Computed properties of Ta2Mn (I4/mcm)

Ta2Mn was built from Nb2Fe (I4/mcm) by replacing Fe by Mn, then replacing Nb by Ta.

r2SCAN: meta-GGA DFT (our DFT code), gave the structure
HSE06: hybrid DFT (our DFT code), relaxed for itself
PBEsol: plane-wave DFT (our DFT code), relaxed for itself

Computing times, on virtual CPUs of a shared AMD EPYC server
Method | k-points | One run
r2SCAN (our DFT code) | 9×9×9 | 94 s on 1 CPU
PBEsol (our DFT code) | 9×9×9 | 51 s on 1 CPU
MS0 (VASP) | 9×9×9 | not given
r2SCAN+rVV10 (our DFT code) | 9×9×9 | 52 s on 1 CPU
HSE06 (our DFT code) | 7×7×7 | 42 s on 8 CPUs
HISS (our DFT code) | 7×7×7 | 43 s on 8 CPUs
PBEsol+DMFT (w2dynamics) | 8×8×8 | not given
One run is the wall time to compute the 6-atom cell from scratch, at fixed geometry with those k-points, plus any analysis of its bands, orbitals and charges, which differs between methods. DMFT's k-points and times are for primitive cells, which can have fewer atoms, and one run covers its bands and all the iterations of its loop.

r2SCAN tends to overstate a metal's moments. The formation energy's elemental references include antiferromagnetic fcc Mn. HSE06 tends to make a metal's bands too wide and its moments too large, so a GGA is often nearer to measurement. The density of states is a broadened average over interpolated bands, and can be 20% or more from the value at the Fermi level itself. The spins were started parallel, and another order may lie lower.

Property | Method and value
Formation energy (eV/atom) | r2SCAN gives 0.056, HSE06 gives 0.331, PBEsol gives −0.034
Spin moment per atom (μB) | r2SCAN gives 0.46, HSE06 gives 0.55, PBEsol gives 0.07
Volume per atom (Å³) | r2SCAN gives 16.14, HSE06 gives 16.83, PBEsol gives 15.52
Bulk modulus (GPa) | HSE06 gives 142, PBEsol gives 222
Density of states within 0.4 eV of E_F (states/eV per atom) | r2SCAN gives 0.96, HSE06 gives 0.69, PBEsol gives 1.24

It has no band gap in r2SCAN, and the states at the Fermi level are mainly Ta d and Mn d. It has none in HSE06 or HISS either. Dynamical mean-field theory (PBEsol+DMFT in w2dynamics; U = 6 eV and J = 0.76 eV on Mn d) describes the paramagnet at 600 K. Such results depend on U and J. The paramagnet is a Fermi liquid. It has a mass enhancement of 1.4 and no large unscreened d moment.

At 0 K, r2SCAN finds no imaginary vibration at the zone centre. In r2SCAN it is unstable against its elements.

The crystal is tetragonal (I4/mcm). Its primitive cell in extended XYZ format, in Å:
6
Lattice="-3.0894 3.0894 2.5373 3.0894 -3.0894 2.5373 3.0894 3.0894 -2.5373" pbc="T T T"
Mn 0 0 1.269
Mn 0 0 3.806
Ta 1.005 4.094 0
Ta 2.085 -1.005 2.537
Ta 2.085 1.005 0
Ta 1.005 2.085 2.537